Relaxed structures: CaZn2Ga3

In CaZn2Ga3, one Zn atom in 12 was replaced by Al or Au. All runs used one cell of 36 atoms, in which the atoms and the lattice relaxed.

CaZn2Ga3 (P6/mmm), relaxed in r2SCAN+SOC:
{"group": "P6/mmm", "cell": {"a": 5.583, "c": 4.136}, "sites": [["Ca", "1a", 0, 0, 0], ["Ga", "3g", 0, 0.5, 0.5], ["Zn", "2c", "1/3", "2/3", 0]]}

CaZn2Ga3 (P6/mmm), relaxed in HSE03:
{"group": "P6/mmm", "cell": {"a": 5.652, "c": 4.207}, "sites": [["Ca", "1a", 0, 0, 0], ["Ga", "3g", 0, 0.5, 0.5], ["Zn", "2c", "1/3", "2/3", 0]]}

Al substituting for Zn in CaZn2Ga3 (P6/mmm), 1 in 12, relaxed in r2SCAN:
{"group": "R32", "cell": {"a": 9.697, "c": 24.809}, "sites": [["Al", "3b", 0, 0, 0.5], ["Ca", "9d", 0, 0.6671, 0], ["Ca", "9e", 0, 0.6635, 0.5], ["Ga", "18f", 0.0001, 0.1685, 0.5836], ["Ga", "18f", 0.0003, 0.1665, 0.9166], ["Ga", "18f", 0.0005, 0.1667, 0.7497], ["Zn", "3a", 0, 0, 0], ["Zn", "6c", 0, 0, 0.1669], ["Zn", "6c", 0, 0, 0.3338], ["Zn", "9d", 0, 0.3324, 0], ["Zn", "9e", 0, 0.3333, 0.5]]}

Al substituting for Zn in CaZn2Ga3 (P6/mmm), 1 in 12, relaxed in PBEsol:
{"group": "R32", "cell": {"a": 9.642, "c": 24.803}, "sites": [["Al", "3b", 0, 0, 0.5], ["Ca", "9d", 0, 0.6669, 0], ["Ca", "9e", 0, 0.663, 0.5], ["Ga", "18f", 0, 0.1683, 0.5839], ["Ga", "18f", 0.0007, 0.1666, 0.9165], ["Ga", "18f", 0.0008, 0.167, 0.7498], ["Zn", "3a", 0, 0, 0], ["Zn", "6c", 0, 0, 0.1669], ["Zn", "6c", 0, 0, 0.3335], ["Zn", "9d", 0, 0.3318, 0], ["Zn", "9e", 0, 0.3317, 0.5]]}

Al substituting for Zn in CaZn2Ga3 (P6/mmm), 1 in 12, relaxed in r2SCAN+SOC:
{"group": "R32", "cell": {"a": 9.7, "c": 24.793}, "sites": [["Al", "3b", 0, 0, 0.5], ["Ca", "9d", 0, 0.6671, 0], ["Ca", "9e", 0, 0.6635, 0.5], ["Ga", "18f", 0, 0.1685, 0.5836], ["Ga", "18f", 0.0003, 0.1665, 0.9166], ["Ga", "18f", 0.0005, 0.1666, 0.7497], ["Zn", "3a", 0, 0, 0], ["Zn", "6c", 0, 0, 0.1669], ["Zn", "6c", 0, 0, 0.3338], ["Zn", "9d", 0, 0.3323, 0], ["Zn", "9e", 0, 0.3333, 0.5]]}

Al substituting for Zn in CaZn2Ga3 (P6/mmm), 1 in 12, relaxed in HSE06:
{"group": "R32", "cell": {"a": 9.803, "c": 25.181}, "sites": [["Al", "3a", 0, 0, 0], ["Ca", "9d", 0, 0.6653, 0], ["Ca", "9e", 0, 0.6672, 0.5], ["Ga", "18f", 0, 0.1664, 0.5834], ["Ga", "18f", 0.0002, 0.1664, 0.2496], ["Ga", "18f", 0.0002, 0.1686, 0.0831], ["Zn", "3b", 0, 0, 0.5], ["Zn", "6c", 0, 0, 0.1659], ["Zn", "6c", 0, 0, 0.3331], ["Zn", "9d", 0, 0.3353, 0], ["Zn", "9e", 0, 0.333, 0.5]]}

Al substituting for Zn in CaZn2Ga3 (P6/mmm), 1 in 12, relaxed in HSE03:
{"group": "R32", "cell": {"a": 9.815, "c": 25.222}, "sites": [["Al", "3a", 0, 0, 0], ["Ca", "9d", 0, 0.6652, 0], ["Ca", "9e", 0, 0.6672, 0.5], ["Ga", "18f", 0, 0.1664, 0.4166], ["Ga", "18f", 0.0002, 0.1685, 0.0831], ["Ga", "18f", 0.0002, 0.1665, 0.2496], ["Zn", "3b", 0, 0, 0.5], ["Zn", "6c", 0, 0, 0.1659], ["Zn", "6c", 0, 0, 0.3331], ["Zn", "9d", 0, 0.335, 0], ["Zn", "9e", 0, 0.3329, 0.5]]}

Au substituting for Zn in CaZn2Ga3 (P6/mmm), 1 in 12, relaxed in r2SCAN:
{"group": "R32", "cell": {"a": 9.654, "c": 24.973}, "sites": [["Au", "3b", 0, 0, 0.5], ["Ca", "9d", 0, 0.6659, 0], ["Ca", "9e", 0, 0.6682, 0.5], ["Ga", "18f", 0.0004, 0.1681, 0.415], ["Ga", "18f", 0.0006, 0.1671, 0.2498], ["Ga", "18f", 0.0008, 0.1667, 0.0836], ["Zn", "3a", 0, 0, 0], ["Zn", "6c", 0, 0, 0.1667], ["Zn", "6c", 0, 0, 0.3327], ["Zn", "9d", 0, 0.33, 0], ["Zn", "9e", 0, 0.3335, 0.5]]}

Au substituting for Zn in CaZn2Ga3 (P6/mmm), 1 in 12, relaxed in PBEsol:
{"group": "R32", "cell": {"a": 9.604, "c": 24.92}, "sites": [["Au", "3a", 0, 0, 0], ["Ca", "9d", 0, 0.6675, 0], ["Ca", "9e", 0, 0.6659, 0.5], ["Ga", "18f", 0.0002, 0.167, 0.7498], ["Ga", "18f", 0.0007, 0.1681, 0.9149], ["Ga", "18f", 0.0007, 0.1666, 0.5837], ["Zn", "3b", 0, 0, 0.5], ["Zn", "6c", 0, 0, 0.1674], ["Zn", "6c", 0, 0, 0.3332], ["Zn", "9d", 0, 0.3323, 0], ["Zn", "9e", 0, 0.3297, 0.5]]}

Au substituting for Zn in CaZn2Ga3 (P6/mmm), 1 in 12, relaxed in r2SCAN+SOC:
{"group": "R32", "cell": {"a": 9.653, "c": 24.953}, "sites": [["Au", "3a", 0, 0, 0], ["Ca", "9d", 0, 0.6686, 0], ["Ca", "9e", 0, 0.6661, 0.5], ["Ga", "18f", 0.0004, 0.168, 0.9152], ["Ga", "18f", 0.0008, 0.1672, 0.7498], ["Ga", "18f", 0.001, 0.1669, 0.5836], ["Zn", "3b", 0, 0, 0.5], ["Zn", "6c", 0, 0, 0.1672], ["Zn", "6c", 0, 0, 0.3333], ["Zn", "9d", 0, 0.3343, 0], ["Zn", "9e", 0, 0.3302, 0.5]]}

Au substituting for Zn in CaZn2Ga3 (P6/mmm), 1 in 12, relaxed in HSE06:
{"group": "R32", "cell": {"a": 9.768, "c": 25.279}, "sites": [["Au", "3a", 0, 0, 0], ["Ca", "9d", 0, 0.6692, 0], ["Ca", "9e", 0, 0.6664, 0.5], ["Ga", "18f", 0, 0.1675, 0.9156], ["Ga", "18f", 0.0007, 0.1669, 0.7498], ["Ga", "18f", 0.0009, 0.1669, 0.5834], ["Zn", "3b", 0, 0, 0.5], ["Zn", "6c", 0, 0, 0.167], ["Zn", "6c", 0, 0, 0.3334], ["Zn", "9d", 0, 0.3349, 0], ["Zn", "9e", 0, 0.3315, 0.5]]}

Au substituting for Zn in CaZn2Ga3 (P6/mmm), 1 in 12, relaxed in HSE03:
{"group": "R32", "cell": {"a": 9.779, "c": 25.326}, "sites": [["Au", "3a", 0, 0, 0], ["Ca", "9d", 0, 0.6694, 0], ["Ca", "9e", 0, 0.6663, 0.5], ["Ga", "18f", 0.0001, 0.1676, 0.9156], ["Ga", "18f", 0.0007, 0.1669, 0.7498], ["Ga", "18f", 0.0009, 0.1669, 0.5835], ["Zn", "3b", 0, 0, 0.5], ["Zn", "6c", 0, 0, 0.167], ["Zn", "6c", 0, 0, 0.3333], ["Zn", "9d", 0, 0.3352, 0], ["Zn", "9e", 0, 0.3313, 0.5]]}
